Relaxed structures: LiMgPdSn

In LiMgPdSn, every Li atom was replaced by Cu or Ag. Each began in the structure of LiMgPdSn, and the atoms and the lattice relaxed within its symmetry.

LiMgPdSn (F-43m), relaxed in PBEsol (VASP):
{"group": "F-43m", "cell": {"a": 6.427}, "sites": [["Li", "4c", 0.25, 0.25, 0.25], ["Mg", "4b", 0, 0, 0.5], ["Pd", "4d", 0.25, 0.25, 0.75], ["Sn", "4a", 0, 0, 0]]}

LiMgPdSn (F-43m), relaxed in LDA (GPAW):
{"group": "F-43m", "cell": {"a": 6.353}, "sites": [["Li", "4c", 0.25, 0.25, 0.25], ["Mg", "4b", 0, 0, 0.5], ["Pd", "4d", 0.25, 0.25, 0.75], ["Sn", "4a", 0, 0, 0]]}

LiMgPdSn (F-43m), relaxed in optB88-vdW (SIESTA):
{"group": "F-43m", "cell": {"a": 6.536}, "sites": [["Li", "4c", 0.25, 0.25, 0.25], ["Mg", "4b", 0, 0, 0.5], ["Pd", "4d", 0.25, 0.25, 0.75], ["Sn", "4a", 0, 0, 0]]}

CuMgPdSn (F-43m), relaxed in LDA (GPAW):
{"group": "F-43m", "cell": {"a": 6.29}, "sites": [["Cu", "4c", 0.25, 0.25, 0.25], ["Mg", "4b", 0, 0, 0.5], ["Pd", "4d", 0.25, 0.25, 0.75], ["Sn", "4a", 0, 0, 0]]}

CuMgPdSn (F-43m), relaxed in optB88-vdW (SIESTA):
{"group": "F-43m", "cell": {"a": 6.469}, "sites": [["Cu", "4c", 0.25, 0.25, 0.25], ["Mg", "4b", 0, 0, 0.5], ["Pd", "4d", 0.25, 0.25, 0.75], ["Sn", "4a", 0, 0, 0]]}

AgMgPdSn (F-43m), relaxed in LDA (GPAW):
{"group": "F-43m", "cell": {"a": 6.467}, "sites": [["Ag", "4c", 0.25, 0.25, 0.25], ["Mg", "4b", 0, 0, 0.5], ["Pd", "4d", 0.25, 0.25, 0.75], ["Sn", "4a", 0, 0, 0]]}

AgMgPdSn (F-43m), relaxed in optB88-vdW (SIESTA):
{"group": "F-43m", "cell": {"a": 6.665}, "sites": [["Ag", "4c", 0.25, 0.25, 0.25], ["Mg", "4b", 0, 0, 0.5], ["Pd", "4d", 0.25, 0.25, 0.75], ["Sn", "4a", 0, 0, 0]]}

AgMgPdSn (F-43m), held on the lattice of LiMgPdSn, relaxed in PBEsol (VASP):
{"group": "F-43m", "cell": {"a": 6.427}, "sites": [["Ag", "4c", 0.25, 0.25, 0.25], ["Mg", "4b", 0, 0, 0.5], ["Pd", "4d", 0.25, 0.25, 0.75], ["Sn", "4a", 0, 0, 0]]}

AgMgPdSn (F-43m), held on the lattice of LiMgPdSn, relaxed in LDA (GPAW):
{"group": "F-43m", "cell": {"a": 6.353}, "sites": [["Ag", "4c", 0.25, 0.25, 0.25], ["Mg", "4b", 0, 0, 0.5], ["Pd", "4d", 0.25, 0.25, 0.75], ["Sn", "4a", 0, 0, 0]]}

AgMgPdSn (F-43m), held on the lattice of LiMgPdSn, relaxed in optB88-vdW (SIESTA):
{"group": "F-43m", "cell": {"a": 6.536}, "sites": [["Ag", "4c", 0.25, 0.25, 0.25], ["Mg", "4b", 0, 0, 0.5], ["Pd", "4d", 0.25, 0.25, 0.75], ["Sn", "4a", 0, 0, 0]]}
